Relaxed structures: Ta2WB2

In Ta2WB2, every Ta atom was replaced by Ti, Mo or Hf. Each began in the structure of Ta2WB2, and the atoms and the lattice relaxed within its symmetry.

Ta2WB2 (P4/mbm), relaxed in BEEF-vdW (VASP):
{"group": "P4/mbm", "cell": {"a": 6.12, "c": 3.292}, "sites": [["B", "4h", 0.1111, 0.3889, 0.5], ["Ta", "4g", 0.1767, 0.6767, 0], ["W", "2b", 0, 0, 0.5]]}

Ta2WB2 (P4/mbm), relaxed in revTPSS (VASP):
{"group": "P4/mbm", "cell": {"a": 6.081, "c": 3.265}, "sites": [["B", "4h", 0.1115, 0.3885, 0.5], ["Ta", "4g", 0.1768, 0.6768, 0], ["W", "2b", 0, 0, 0.5]]}

Ti2WB2 (P4/mbm), relaxed in BEEF-vdW (VASP):
{"group": "P4/mbm", "cell": {"a": 6.033, "c": 3.179}, "sites": [["B", "4h", 0.1072, 0.3928, 0.5], ["Ti", "4g", 0.1809, 0.6809, 0], ["W", "2b", 0, 0, 0.5]]}

Ti2WB2 (P4/mbm), relaxed in revTPSS (VASP):
{"group": "P4/mbm", "cell": {"a": 6.004, "c": 3.154}, "sites": [["B", "4h", 0.108, 0.392, 0.5], ["Ti", "4g", 0.1808, 0.6808, 0], ["W", "2b", 0, 0, 0.5]]}

Mo2WB2 (P4/mbm), relaxed in PBEsol (our DFT code):
{"group": "P4/mbm", "cell": {"a": 5.999, "c": 3.129}, "sites": [["B", "4h", 0.1148, 0.3852, 0.5], ["Mo", "4g", 0.1716, 0.6716, 0], ["W", "2b", 0, 0, 0.5]]}

Mo2WB2 (P4/mbm), relaxed in BEEF-vdW (VASP):
{"group": "P4/mbm", "cell": {"a": 6.052, "c": 3.161}, "sites": [["B", "4h", 0.1144, 0.3856, 0.5], ["Mo", "4g", 0.1715, 0.6715, 0], ["W", "2b", 0, 0, 0.5]]}

Mo2WB2 (P4/mbm), relaxed in revTPSS (VASP):
{"group": "P4/mbm", "cell": {"a": 6.017, "c": 3.139}, "sites": [["B", "4h", 0.1152, 0.3848, 0.5], ["Mo", "4g", 0.1714, 0.6714, 0], ["W", "2b", 0, 0, 0.5]]}

Hf2WB2 (P4/mbm), relaxed in PBEsol (our DFT code):
{"group": "P4/mbm", "cell": {"a": 6.24, "c": 3.358}, "sites": [["B", "4h", 0.1056, 0.3944, 0.5], ["Hf", "4g", 0.183, 0.683, 0], ["W", "2b", 0, 0, 0.5]]}

Hf2WB2 (P4/mbm), relaxed in BEEF-vdW (VASP):
{"group": "P4/mbm", "cell": {"a": 6.298, "c": 3.393}, "sites": [["B", "4h", 0.1055, 0.3945, 0.5], ["Hf", "4g", 0.1829, 0.6829, 0], ["W", "2b", 0, 0, 0.5]]}

Hf2WB2 (P4/mbm), relaxed in revTPSS (VASP):
{"group": "P4/mbm", "cell": {"a": 6.251, "c": 3.357}, "sites": [["B", "4h", 0.1062, 0.3938, 0.5], ["Hf", "4g", 0.1827, 0.6827, 0], ["W", "2b", 0, 0, 0.5]]}

Hf2WB2 (P4/mbm), held on the lattice of Ta2WB2, relaxed in r2SCAN (our DFT code):
{"group": "P4/mbm", "cell": {"a": 6.094, "c": 3.275}, "sites": [["B", "4h", 0.1056, 0.3944, 0.5], ["Hf", "4g", 0.1829, 0.6829, 0], ["W", "2b", 0, 0, 0.5]]}

Hf2WB2 (P4/mbm), held on the lattice of Ta2WB2, relaxed in PBEsol (our DFT code):
{"group": "P4/mbm", "cell": {"a": 6.069, "c": 3.261}, "sites": [["B", "4h", 0.1059, 0.3941, 0.5], ["Hf", "4g", 0.1826, 0.6826, 0], ["W", "2b", 0, 0, 0.5]]}

Hf2WB2 (P4/mbm), held on the lattice of Ta2WB2, relaxed in BEEF-vdW (VASP):
{"group": "P4/mbm", "cell": {"a": 6.12, "c": 3.292}, "sites": [["B", "4h", 0.1058, 0.3942, 0.5], ["Hf", "4g", 0.1825, 0.6825, 0], ["W", "2b", 0, 0, 0.5]]}

Hf2WB2 (P4/mbm), held on the lattice of Ta2WB2, relaxed in revTPSS (VASP):
{"group": "P4/mbm", "cell": {"a": 6.081, "c": 3.265}, "sites": [["B", "4h", 0.1063, 0.3937, 0.5], ["Hf", "4g", 0.1824, 0.6824, 0], ["W", "2b", 0, 0, 0.5]]}
